Crystal record: Fe4Co2MnNi (Pmmm)

This crystal was modelled from Fe2CoNi (Pmmm; itself made from NiFe by substitution) by making a 1 + 1 superlattice of Ni and Mn (001) planes ({100} on the underlying tetragonal axes).

How was it computed?
Quantum ESPRESSO relaxed the cell in PBEsol, with GBRV 1.5 ultrasoft PBEsol pseudopotentials, cutoffs of 45 Ry for the orbitals and 360 Ry for the density, and Gaussian smearing of 0.1 eV. A copy was also relaxed with the machine-learned potential SevenNet-l3i5.

Computing times, on virtual CPUs of a shared Intel Xeon server
Method | k-points | One run
PBEsol (Quantum ESPRESSO) | 15×11×4 | 7.2 min on 16 CPUs
SevenNet-l3i5 | n/a | under 1 s on 1 CPU
One run is the wall time to compute the 8-atom cell from scratch, at fixed geometry with those k-points, plus any analysis of its bands, orbitals and charges, which differs between methods.

The formation energy's elemental references include antiferromagnetic fcc Mn. The spins were started parallel, and another order may lie lower.

What does the calculation predict?
Formation energy (eV/atom): SevenNet-l3i5 gives −0.065
Volume per atom (Å³): SevenNet-l3i5 gives 10.86
Bulk modulus (GPa): SevenNet-l3i5 gives 245

What is known of its stability?
At 0 K, SevenNet-l3i5 finds no imaginary vibration in a supercell of 64 atoms.

Where are the atoms?
data_Fe4Co2MnNi
_symmetry_space_group_name_H-M 'Pmmm'
_symmetry_Int_Tables_number 47
_cell_length_a 2.46
_cell_length_b 3.486
_cell_length_c 9.884
_cell_angle_alpha 90
_cell_angle_beta 90
_cell_angle_gamma 90
loop_
_atom_site_label
_atom_site_fract_x
_atom_site_fract_y
_atom_site_fract_z
Fe1 0 0 0.3729
Fe2 0 0 0.1245
Co1 0.5 0.5 0.2483
Mn1 0.5 0.5 0
Ni1 0.5 0.5 0.5